Relaxed structures: ZrPdTe4

One point defect at a time was put into ZrPdTe4: Pd vacancy; Pd-on-Te antisite (next to 3 Pd). The perfect cell has 24 atoms. Its lattice was held, and the atoms relaxed.

ZrPdTe4 (P-3m1), relaxed in r2SCAN+rVV10 (VASP):
{"group": "P-3m1", "cell": {"a": 4.007, "c": 12.135}, "sites": [["Pd", "1b", 0, 0, 0.5], ["Te", "2d", "1/3", "2/3", 0.3873], ["Te", "2d", "1/3", "2/3", 0.8542], ["Zr", "1a", 0, 0, 0]]}

A neutral Pd vacancy in ZrPdTe4 (P-3m1), 24-atom cell, relaxed in r2SCAN+rVV10 (VASP):
{"group": "P321", "cell": {"a": 8.014, "c": 12.135}, "sites": [["Pd", "3e", 0, 0.5398, 0], ["Te", "2d", "1/3", "2/3", 0.3518], ["Te", "2d", "1/3", "2/3", 0.8847], ["Te", "6g", 0.1202, 0.3169, 0.0983], ["Te", "6g", 0.1649, 0.8307, 0.6451], ["Zr", "1b", 0, 0, 0.5], ["Zr", "3f", 0, 0.4968, 0.5]]}

A neutral Pd vacancy in ZrPdTe4 (P-3m1), 24-atom cell, relaxed in rev-vdW-DF2 (VASP):
{"group": "P321", "cell": {"a": 7.992, "c": 11.942}, "sites": [["Pd", "3e", 0, 0.5362, 0], ["Te", "2d", "1/3", "2/3", 0.3475], ["Te", "2d", "1/3", "2/3", 0.882], ["Te", "6g", 0.1234, 0.3155, 0.1021], ["Te", "6g", 0.1645, 0.8304, 0.6489], ["Zr", "1b", 0, 0, 0.5], ["Zr", "3f", 0, 0.4957, 0.5]]}

A neutral Pd-on-Te antisite (next to 3 Pd) in ZrPdTe4 (P-3m1), 24-atom cell, relaxed in r2SCAN+rVV10 (VASP):
{"group": "P3m1", "cell": {"a": 8.014, "c": 12.135}, "sites": [["Pd", "1a", 0, 0, 0.3834], ["Pd", "1c", "2/3", "1/3", 0.4953], ["Pd", "3d", 0.167, 0.334, 0.4972], ["Te", "1a", 0, 0, 0.8565], ["Te", "1b", "1/3", "2/3", 0.1486], ["Te", "1b", "1/3", "2/3", 0.6109], ["Te", "3d", 0.0013, 0.5006, 0.3838], ["Te", "3d", 0.3284, 0.1642, 0.1517], ["Te", "3d", 0.3294, 0.1647, 0.6048], ["Te", "3d", 0.5008, 0.0016, 0.859], ["Zr", "1c", "2/3", "1/3", 0.0057], ["Zr", "3d", 0.1663, 0.3326, 0.0034]]}

A neutral Pd-on-Te antisite (next to 3 Pd) in ZrPdTe4 (P-3m1), 24-atom cell, relaxed in rev-vdW-DF2 (VASP):
{"group": "P3m1", "cell": {"a": 7.992, "c": 11.942}, "sites": [["Pd", "1a", 0, 0, 0.3754], ["Pd", "1c", "2/3", "1/3", 0.4964], ["Pd", "3d", 0.166, 0.3321, 0.4969], ["Te", "1a", 0, 0, 0.852], ["Te", "1b", "1/3", "2/3", 0.1522], ["Te", "1b", "1/3", "2/3", 0.6133], ["Te", "3d", 0.001, 0.5005, 0.3815], ["Te", "3d", 0.3264, 0.1632, 0.1559], ["Te", "3d", 0.3296, 0.1648, 0.6089], ["Te", "3d", 0.5009, 0.0019, 0.8552], ["Zr", "1c", "2/3", "1/3", 0.0061], ["Zr", "3d", 0.1663, 0.3326, 0.0031]]}
